Relaxed structures: NaLi2InF6

In NaLi2InF6, one Li atom in 8 (site 1 of 2) was replaced by Mg, Zn or Pb. All runs used one cell of 40 atoms, in which the atoms and the lattice relaxed.

NaLi2InF6 (R3), relaxed in r2SCAN+rVV10:
{"group": "R3", "cell": {"a": 5.26, "c": 14.175}, "sites": [["F", "9b", 0.0233, 0.3394, 0.7759], ["F", "9b", 0.0614, 0.7119, 0.2715], ["In", "3a", 0, 0, 0.5058], ["Li", "3a", 0, 0, 0.2131], ["Li", "3a", 0, 0, 0.7129], ["Na", "3a", 0, 0, 0.9984]]}

NaLi2InF6 (R3), relaxed in HSE06:
{"group": "R3", "cell": {"a": 5.346, "c": 14.69}, "sites": [["F", "9b", 0.0059, 0.3352, 0.8944], ["F", "9b", 0.0184, 0.631, 0.067], ["In", "3a", 0, 0, 0.4927], ["Li", "3a", 0, 0, 0.2791], ["Li", "3a", 0, 0, 0.7741], ["Na", "3a", 0, 0, 0.9973]]}

Mg substituting for Li (site 1 of 2) in NaLi2InF6 (R3), 1 in 8, relaxed in r2SCAN:
{"group": "R3", "cell": {"a": 10.658, "c": 14.118}, "sites": [["F", "9b", 0.0011, 0.8238, 0.4424], ["F", "9b", 0.0012, 0.3155, 0.4455], ["F", "9b", 0.007, 0.8527, 0.1112], ["F", "9b", 0.008, 0.2034, 0.9426], ["F", "9b", 0.014, 0.7021, 0.939], ["F", "9b", 0.0278, 0.1579, 0.6082], ["F", "9b", 0.1707, 0.1448, 0.7812], ["F", "9b", 0.1712, 0.0276, 0.2668], ["In", "3a", 0, 0, 0.5057], ["In", "9b", 0.0105, 0.5026, 0.5005], ["Li", "3a", 0, 0, 0.7117], ["Li", "9b", 0.0015, 0.5011, 0.7128], ["Li", "9b", 0.0015, 0.5023, 0.2151], ["Mg", "3a", 0, 0, 0.1997], ["Na", "3a", 0, 0, 0.9838], ["Na", "9b", 0.1668, 0.3355, 0.3312]]}

Mg substituting for Li (site 1 of 2) in NaLi2InF6 (R3), 1 in 8, relaxed in PBEsol:
{"group": "R3", "cell": {"a": 10.707, "c": 14.289}, "sites": [["F", "9b", 0.0005, 0.8245, 0.4423], ["F", "9b", 0.0018, 0.3181, 0.4446], ["F", "9b", 0.0059, 0.8519, 0.1115], ["F", "9b", 0.0075, 0.2029, 0.942], ["F", "9b", 0.0144, 0.7029, 0.9393], ["F", "9b", 0.0271, 0.1575, 0.6069], ["F", "9b", 0.1704, 0.1481, 0.7801], ["F", "9b", 0.1706, 0.0266, 0.2664], ["In", "3a", 0, 0, 0.5058], ["In", "9b", 0.0096, 0.502, 0.5023], ["Li", "3a", 0, 0, 0.7115], ["Li", "9b", 0.0018, 0.5009, 0.7139], ["Li", "9b", 0.0018, 0.5028, 0.2159], ["Mg", "3a", 0, 0, 0.1994], ["Na", "3a", 0, 0, 0.9838], ["Na", "9b", 0.1675, 0.3358, 0.3315]]}

Mg substituting for Li (site 1 of 2) in NaLi2InF6 (R3), 1 in 8, relaxed in r2SCAN+rVV10:
{"group": "R3", "cell": {"a": 10.605, "c": 13.933}, "sites": [["F", "9b", 0.0005, 0.3126, 0.4464], ["F", "9b", 0.0021, 0.8227, 0.443], ["F", "9b", 0.0077, 0.2042, 0.9434], ["F", "9b", 0.0079, 0.8529, 0.1107], ["F", "9b", 0.014, 0.7024, 0.9394], ["F", "9b", 0.0298, 0.1585, 0.61], ["F", "9b", 0.1708, 0.1422, 0.7821], ["F", "9b", 0.1718, 0.0288, 0.268], ["In", "3a", 0, 0, 0.5053], ["In", "9b", 0.0112, 0.5027, 0.4988], ["Li", "3a", 0, 0, 0.7116], ["Li", "9b", 0.0007, 0.5012, 0.7115], ["Li", "9b", 0.0018, 0.5025, 0.214], ["Mg", "3a", 0, 0, 0.1999], ["Na", "3a", 0, 0, 0.9821], ["Na", "9b", 0.1666, 0.3358, 0.3299]]}

Mg substituting for Li (site 1 of 2) in NaLi2InF6 (R3), 1 in 8, relaxed in HSE06:
{"group": "R3", "cell": {"a": 10.747, "c": 14.487}, "sites": [["F", "9b", 0.0043, 0.8509, 0.1115], ["F", "9b", 0.0072, 0.2005, 0.9395], ["F", "9b", 0.0119, 0.345, 0.1086], ["F", "9b", 0.0148, 0.7021, 0.9382], ["F", "9b", 0.0237, 0.1566, 0.6038], ["F", "9b", 0.162, 0.6694, 0.1076], ["F", "9b", 0.1688, 0.1515, 0.778], ["F", "9b", 0.1695, 0.0241, 0.263], ["In", "3a", 0, 0, 0.5059], ["In", "9b", 0.0091, 0.5018, 0.5036], ["Li", "3a", 0, 0, 0.7138], ["Li", "9b", 0.0017, 0.5034, 0.2226], ["Li", "9b", 0.0035, 0.5022, 0.7183], ["Mg", "3a", 0, 0, 0.1981], ["Na", "3a", 0, 0, 0.9857], ["Na", "9b", 0.1666, 0.3342, 0.3343]]}

Zn substituting for Li (site 1 of 2) in NaLi2InF6 (R3), 1 in 8, relaxed in r2SCAN:
{"group": "R3", "cell": {"a": 10.682, "c": 14.171}, "sites": [["F", "9b", 0.001, 0.8244, 0.4419], ["F", "9b", 0.0024, 0.3179, 0.4445], ["F", "9b", 0.0063, 0.8486, 0.1105], ["F", "9b", 0.0075, 0.201, 0.9415], ["F", "9b", 0.0135, 0.7018, 0.9384], ["F", "9b", 0.0271, 0.1576, 0.6071], ["F", "9b", 0.1698, 0.1461, 0.7798], ["F", "9b", 0.1759, 0.0281, 0.2692], ["In", "3a", 0, 0, 0.5053], ["In", "9b", 0.0108, 0.5031, 0.5011], ["Li", "3a", 0, 0, 0.7114], ["Li", "9b", 0.0003, 0.4995, 0.713], ["Li", "9b", 0.0014, 0.502, 0.2156], ["Na", "3a", 0, 0, 0.9878], ["Na", "9b", 0.168, 0.831, 0.3317], ["Zn", "3a", 0, 0, 0.2033]]}

Zn substituting for Li (site 1 of 2) in NaLi2InF6 (R3), 1 in 8, relaxed in PBEsol:
{"group": "R3", "cell": {"a": 10.73, "c": 14.331}, "sites": [["F", "9b", 0.0002, 0.8247, 0.442], ["F", "9b", 0.003, 0.3204, 0.4438], ["F", "9b", 0.005, 0.8477, 0.1105], ["F", "9b", 0.0073, 0.201, 0.941], ["F", "9b", 0.0137, 0.7024, 0.9384], ["F", "9b", 0.0263, 0.1573, 0.6059], ["F", "9b", 0.1693, 0.1491, 0.779], ["F", "9b", 0.1747, 0.027, 0.2686], ["In", "3a", 0, 0, 0.5054], ["In", "9b", 0.0098, 0.5025, 0.5027], ["Li", "3a", 0, 0, 0.7115], ["Li", "9b", 0.0007, 0.4994, 0.7144], ["Li", "9b", 0.0015, 0.5023, 0.2163], ["Na", "3a", 0, 0, 0.9871], ["Na", "9b", 0.1676, 0.8302, 0.3319], ["Zn", "3a", 0, 0, 0.2024]]}

Zn substituting for Li (site 1 of 2) in NaLi2InF6 (R3), 1 in 8, relaxed in r2SCAN+rVV10:
{"group": "R3", "cell": {"a": 10.628, "c": 13.981}, "sites": [["F", "9b", 0.0017, 0.3147, 0.4458], ["F", "9b", 0.0021, 0.8234, 0.4423], ["F", "9b", 0.0072, 0.202, 0.9425], ["F", "9b", 0.0074, 0.849, 0.1101], ["F", "9b", 0.0135, 0.702, 0.9386], ["F", "9b", 0.0292, 0.1583, 0.6088], ["F", "9b", 0.1701, 0.1433, 0.7809], ["F", "9b", 0.1764, 0.0291, 0.2702], ["In", "3a", 0, 0, 0.5048], ["In", "9b", 0.0116, 0.5031, 0.4994], ["Li", "3a", 0, 0, 0.7112], ["Li", "9b", 0.0014, 0.5021, 0.214], ["Li", "9b", 0.1667, 0.3335, 0.0451], ["Na", "3a", 0, 0, 0.9862], ["Na", "9b", 0.1687, 0.8311, 0.3302], ["Zn", "3a", 0, 0, 0.2036]]}

Zn substituting for Li (site 1 of 2) in NaLi2InF6 (R3), 1 in 8, relaxed in HSE06:
{"group": "R3", "cell": {"a": 10.779, "c": 14.572}, "sites": [["F", "9b", 0.0013, 0.325, 0.4409], ["F", "9b", 0.0039, 0.8461, 0.1111], ["F", "9b", 0.0066, 0.1969, 0.9374], ["F", "9b", 0.0131, 0.7009, 0.9366], ["F", "9b", 0.0216, 0.156, 0.6019], ["F", "9b", 0.1629, 0.6694, 0.1067], ["F", "9b", 0.1664, 0.154, 0.775], ["F", "9b", 0.1754, 0.0254, 0.2662], ["In", "3a", 0, 0, 0.5052], ["In", "9b", 0.0092, 0.5026, 0.5044], ["Li", "3a", 0, 0, 0.7137], ["Li", "9b", 0.001, 0.4992, 0.7194], ["Li", "9b", 0.002, 0.5026, 0.2246], ["Na", "3a", 0, 0, 0.9906], ["Na", "9b", 0.1667, 0.8306, 0.3352], ["Zn", "3a", 0, 0, 0.2031]]}

Pb substituting for Li (site 1 of 2) in NaLi2InF6 (R3), 1 in 8, relaxed in r2SCAN:
{"group": "R3", "cell": {"a": 10.973, "c": 14.283}, "sites": [["F", "9b", 0.0022, 0.3475, 0.1104], ["F", "9b", 0.0061, 0.1784, 0.9392], ["F", "9b", 0.0066, 0.6963, 0.9314], ["F", "9b", 0.03, 0.1578, 0.5998], ["F", "9b", 0.139, 0.4426, 0.9399], ["F", "9b", 0.1633, 0.1567, 0.4212], ["F", "9b", 0.1658, 0.142, 0.7736], ["F", "9b", 0.1659, 0.1648, 0.1173], ["In", "3a", 0, 0, 0.5019], ["In", "9b", 0.0251, 0.5129, 0.502], ["Li", "3a", 0, 0, 0.7114], ["Li", "9b", 0.0038, 0.4883, 0.7162], ["Li", "9b", 0.1645, 0.3408, 0.5573], ["Na", "3a", 0, 0, 0.0106], ["Na", "9b", 0.1702, 0.8208, 0.3312], ["Pb", "3a", 0, 0, 0.2477]]}

Pb substituting for Li (site 1 of 2) in NaLi2InF6 (R3), 1 in 8, relaxed in PBEsol:
{"group": "R3", "cell": {"a": 11.029, "c": 14.408}, "sites": [["F", "9b", 0.0055, 0.6962, 0.9309], ["F", "9b", 0.0062, 0.1795, 0.9391], ["F", "9b", 0.0126, 0.3334, 0.4438], ["F", "9b", 0.0287, 0.1571, 0.598], ["F", "9b", 0.1404, 0.4441, 0.941], ["F", "9b", 0.1633, 0.1557, 0.421], ["F", "9b", 0.1648, 0.1449, 0.7722], ["F", "9b", 0.1655, 0.1633, 0.1183], ["In", "3a", 0, 0, 0.501], ["In", "9b", 0.0242, 0.5128, 0.5035], ["Li", "3a", 0, 0, 0.7113], ["Li", "9b", 0.0008, 0.4849, 0.7173], ["Li", "9b", 0.1634, 0.3398, 0.5584], ["Na", "3a", 0, 0, 0.009], ["Na", "9b", 0.1696, 0.8198, 0.3312], ["Pb", "3a", 0, 0, 0.245]]}

Pb substituting for Li (site 1 of 2) in NaLi2InF6 (R3), 1 in 8, relaxed in r2SCAN+rVV10:
{"group": "R3", "cell": {"a": 10.905, "c": 14.071}, "sites": [["F", "9b", 0.0052, 0.1791, 0.9404], ["F", "9b", 0.0071, 0.3515, 0.1111], ["F", "9b", 0.0098, 0.6986, 0.9328], ["F", "9b", 0.0349, 0.1594, 0.6032], ["F", "9b", 0.1383, 0.4429, 0.9391], ["F", "9b", 0.1642, 0.1594, 0.4225], ["F", "9b", 0.1658, 0.1651, 0.1165], ["F", "9b", 0.1679, 0.1388, 0.7764], ["In", "3a", 0, 0, 0.5029], ["In", "9b", 0.0259, 0.5116, 0.4997], ["Li", "3a", 0, 0, 0.7117], ["Li", "9b", 0.0059, 0.4923, 0.7143], ["Li", "9b", 0.1672, 0.3419, 0.5538], ["Na", "3a", 0, 0, 0.0102], ["Na", "9b", 0.1708, 0.8206, 0.3293], ["Pb", "3a", 0, 0, 0.2484]]}
